Relaxed structures: TiBiFe2O6

In TiBiFe2O6 at 3 GPa, every Ti atom was replaced by Mn or Ru. Each began in the structure of TiBiFe2O6, and the atoms and the lattice relaxed at 3 GPa within its symmetry.

MnBiFe2O6 (R3), at 3 GPa, spin-polarized, relaxed in PBE (VASP):
{"group": "R3", "cell": {"a": 5.263, "c": 14.092}, "sites": [["Bi", "3a", 0, 0, 0.9972], ["Fe", "3a", 0, 0, 0.2123], ["Fe", "3a", 0, 0, 0.7273], ["Mn", "3a", 0, 0, 0.518], ["O", "9b", 0.0007, 0.6727, 0.1215], ["O", "9b", 0.0917, 0.3625, 0.2782]]}

RuBiFe2O6 (R3), at 3 GPa, spin-polarized, relaxed in PBE (VASP):
{"group": "R3", "cell": {"a": 5.326, "c": 14.153}, "sites": [["Bi", "3a", 0, 0, 0.9968], ["Fe", "3a", 0, 0, 0.2125], ["Fe", "3a", 0, 0, 0.7295], ["O", "9b", 0.0166, 0.6788, 0.7866], ["O", "9b", 0.0873, 0.3594, 0.2791], ["Ru", "3a", 0, 0, 0.5182]]}
